Relaxed structures from a DFT study of S on O's site in Al2O3 (R-3c)

They can include metastable forms and reference structures, such as a clean host or a free molecule. Learned potentials proposed many of the starting structures, and made any amorphous part.

A periodic cell (Al32O47S, charge +2), relaxed in DD-RSH-CAM:
80
Lattice="-4.7595 -8.2436 0 -9.5189 0 0 -4.7595 -2.7479 -8.6638" pbc="T T T"
Al -14.257 -8.193 -8.428
Al -9.545 -8.202 -8.427
Al -11.924 -4.091 -8.38
Al -7.172 -4.114 -8.43
O -13.369 -9.6 -7.603
O -8.599 -9.559 -7.62
O -11.195 -8.335 -7.6
O -15.914 -8.221 -7.644
O -13.549 -6.706 -7.569
O -8.807 -6.708 -7.605
O -10.987 -5.456 -7.574
O -6.215 -5.442 -7.589
O -8.809 -4.211 -7.596
O -11.178 -2.572 -7.56
O -6.475 -2.614 -7.633
O -13.546 -4.142 -7.485
Al -7.159 -6.754 -6.751
Al -4.875 -2.638 -6.825
Al -11.903 -6.849 -6.744
Al -9.509 -2.738 -6.732
Al -16.46 -9.34 -6.422
Al -11.959 -9.592 -6.273
Al -9.541 -5.483 -6.286
Al -14.27 -5.475 -6.232
O -14.927 -9.671 -5.453
O -10.319 -9.726 -5.469
O -7.863 -8.057 -5.474
O -12.622 -8.122 -5.402
O -10.458 -6.862 -5.432
O -15.205 -6.849 -5.407
O -12.616 -5.623 -5.385
O -7.908 -5.613 -5.43
O -10.229 -4.024 -5.39
O -5.573 -4.038 -5.393
O -8.079 -2.755 -5.416
S -12.672 -2.495 -5.126
Al -9.545 -8.233 -4.691
Al -14.264 -8.223 -4.565
Al -7.251 -4.179 -4.583
Al -11.74 -4.358 -4.42
Al -11.893 -6.969 -4.085
Al -7.133 -6.898 -4.094
Al -9.488 -2.741 -4.079
Al -4.999 -3.05 -4.013
O -3.73 -1.67 -3.778
O -10.886 -8.338 -3.252
O -6.212 -8.288 -3.269
O -8.791 -7.102 -3.251
O -13.536 -7.024 -3.232
O -11.145 -5.503 -3.197
O -6.431 -5.402 -3.245
O -8.606 -4.158 -3.25
O -3.847 -4.214 -3.206
O -6.498 -2.889 -3.189
O -8.779 -1.267 -3.231
O -11.071 -2.948 -3.148
Al -4.779 -5.551 -2.384
Al -9.499 -5.511 -2.397
Al -7.154 -1.386 -2.364
Al -2.255 -1.431 -2.367
Al -14.265 -8.25 -1.926
Al -7.161 -4.132 -1.895
Al -9.588 -8.14 -1.822
Al -11.9 -4.137 -1.843
O -7.9 -8.396 -1.162
O -12.612 -8.359 -1.077
O -5.5 -6.769 -1.099
O -10.28 -6.718 -1.055
O -12.844 -5.491 -1.077
O -8.081 -5.512 -1.095
O -10.231 -4.232 -1.066
O -5.507 -4.232 -1.078
O -3.12 -2.621 -1.114
O -10.431 -1.357 -1.06
O -5.655 -1.364 -1.116
O -7.877 -2.618 -1.042
Al -11.95 -6.851 -0.278
Al -7.148 -6.87 -0.265
Al -9.529 -2.741 -0.227
Al -4.78 -2.735 -0.246

A periodic cell (Al32O47S, charge +1, net moment 1 μB), relaxed in DD-RSH-CAM:
80
Lattice="-4.7595 -8.2436 0 -9.5189 0 0 -4.7595 -2.7479 -8.6638" pbc="T T T"
Al -7.168 -4.116 -8.453
Al -14.254 -8.212 -8.439
Al -9.535 -8.214 -8.435
Al -11.9 -4.101 -8.413
O -13.364 -9.596 -7.591
O -8.596 -9.569 -7.633
O -11.183 -8.347 -7.588
O -15.91 -8.241 -7.642
O -13.548 -6.718 -7.572
O -8.796 -6.726 -7.593
O -10.984 -5.472 -7.564
O -6.205 -5.443 -7.586
O -8.798 -4.227 -7.591
O -11.137 -2.578 -7.619
O -6.479 -2.615 -7.623
O -13.546 -4.164 -7.524
Al -7.143 -6.763 -6.75
Al -4.9 -2.66 -6.843
Al -11.897 -6.864 -6.735
Al -9.498 -2.751 -6.744
Al -16.47 -9.355 -6.412
Al -11.95 -9.594 -6.262
Al -9.517 -5.512 -6.27
Al -14.266 -5.467 -6.227
O -14.937 -9.686 -5.454
O -7.848 -8.086 -5.456
O -10.296 -9.736 -5.445
O -12.632 -8.134 -5.405
O -15.199 -6.853 -5.417
O -10.439 -6.889 -5.414
O -12.606 -5.656 -5.376
O -7.873 -5.609 -5.426
O -10.18 -4.057 -5.377
O -5.538 -4.009 -5.386
S -12.631 -2.748 -5.419
O -8.067 -2.75 -5.416
Al -9.506 -8.275 -4.605
Al -14.275 -8.229 -4.561
Al -7.192 -4.149 -4.57
Al -11.713 -4.384 -4.418
Al -11.901 -6.977 -4.082
Al -7.138 -6.878 -4.097
Al -9.498 -2.747 -4.086
Al -4.902 -2.839 -3.989
O -6.225 -8.269 -3.268
O -8.788 -7.022 -3.257
O -4.025 -1.335 -3.313
O -10.963 -8.298 -3.246
O -13.554 -7.012 -3.238
O -11.151 -5.497 -3.188
O -6.425 -5.392 -3.243
O -3.836 -4.171 -3.202
O -8.605 -4.144 -3.24
O -11.134 -2.92 -3.209
O -6.479 -2.88 -3.208
O -8.799 -1.268 -3.24
Al -9.495 -5.529 -2.392
Al -4.775 -5.527 -2.397
Al -7.168 -1.381 -2.378
Al -2.38 -1.397 -2.419
Al -14.298 -8.255 -1.931
Al -9.534 -8.247 -1.928
Al -11.915 -4.121 -1.858
Al -7.158 -4.123 -1.908
O -12.637 -8.366 -1.089
O -7.883 -8.37 -1.114
O -10.244 -6.76 -1.086
O -5.505 -6.764 -1.094
O -12.837 -5.497 -1.084
O -8.073 -5.497 -1.083
O -10.242 -4.236 -1.08
O -5.504 -4.232 -1.075
O -7.883 -2.626 -1.053
O -3.119 -2.63 -1.079
O -10.453 -1.371 -1.079
O -5.692 -1.379 -1.089
Al -11.917 -6.872 -0.309
Al -7.158 -6.87 -0.26
Al -9.534 -2.746 -0.239
Al -4.778 -2.738 -0.237

A periodic cell (Al32O47S), relaxed in DD-RSH-CAM:
80
Lattice="-4.7595 -8.2436 0 -9.5189 0 0 -4.7595 -2.7479 -8.6638" pbc="T T T"
Al -14.257 -8.222 -8.436
Al -9.525 -8.216 -8.436
Al -11.904 -4.105 -8.412
Al -7.158 -4.115 -8.449
O -8.597 -9.564 -7.659
O -13.35 -9.602 -7.59
O -15.908 -8.268 -7.615
O -11.176 -8.346 -7.593
O -13.546 -6.745 -7.574
O -8.796 -6.726 -7.59
O -10.984 -5.477 -7.562
O -6.221 -5.467 -7.595
O -13.586 -4.24 -7.626
O -8.794 -4.226 -7.589
O -11.12 -2.58 -7.649
O -6.446 -2.621 -7.614
Al -4.836 -2.706 -6.843
Al -11.897 -6.872 -6.733
Al -7.142 -6.781 -6.743
Al -9.503 -2.746 -6.746
Al -16.504 -9.394 -6.375
Al -11.925 -9.605 -6.257
Al -9.513 -5.507 -6.263
Al -14.266 -5.472 -6.241
O -14.929 -9.693 -5.454
O -10.303 -9.712 -5.431
O -12.627 -8.144 -5.407
O -7.852 -8.062 -5.449
O -15.195 -6.857 -5.417
O -10.435 -6.886 -5.415
O -12.611 -5.682 -5.384
O -7.867 -5.601 -5.425
O -10.171 -4.052 -5.379
O -5.544 -4.033 -5.401
S -12.704 -2.749 -5.416
O -8.058 -2.75 -5.416
Al -9.506 -8.27 -4.591
Al -14.272 -8.235 -4.569
Al -7.166 -4.137 -4.576
Al -11.744 -4.348 -4.458
Al -11.903 -6.961 -4.089
Al -7.138 -6.869 -4.1
Al -9.503 -2.751 -4.087
Al -4.836 -2.791 -3.99
O -6.225 -8.264 -3.271
O -8.786 -6.994 -3.258
O -10.981 -8.273 -3.238
O -13.555 -7.013 -3.242
O -11.149 -5.471 -3.216
O -6.418 -5.393 -3.239
O -3.838 -4.176 -3.174
O -8.591 -4.139 -3.242
O -11.119 -2.915 -3.183
O -6.445 -2.875 -3.218
O -8.795 -1.27 -3.243
O -4.067 -1.255 -3.206
Al -9.498 -5.519 -2.396
Al -4.766 -5.525 -2.396
Al -7.158 -1.383 -2.383
Al -2.385 -1.393 -2.42
Al -14.296 -8.258 -1.936
Al -9.524 -8.252 -1.926
Al -11.911 -4.116 -1.876
Al -7.147 -4.126 -1.919
O -12.638 -8.368 -1.095
O -7.873 -8.356 -1.088
O -10.241 -6.754 -1.094
O -5.501 -6.762 -1.102
O -12.821 -5.497 -1.084
O -8.065 -5.497 -1.084
O -10.241 -4.243 -1.075
O -5.5 -4.234 -1.067
O -7.874 -2.64 -1.081
O -3.12 -2.628 -1.074
O -10.459 -1.37 -1.091
O -5.699 -1.38 -1.077
Al -11.911 -6.878 -0.294
Al -7.146 -6.868 -0.25
Al -9.524 -2.742 -0.243
Al -4.776 -2.736 -0.233
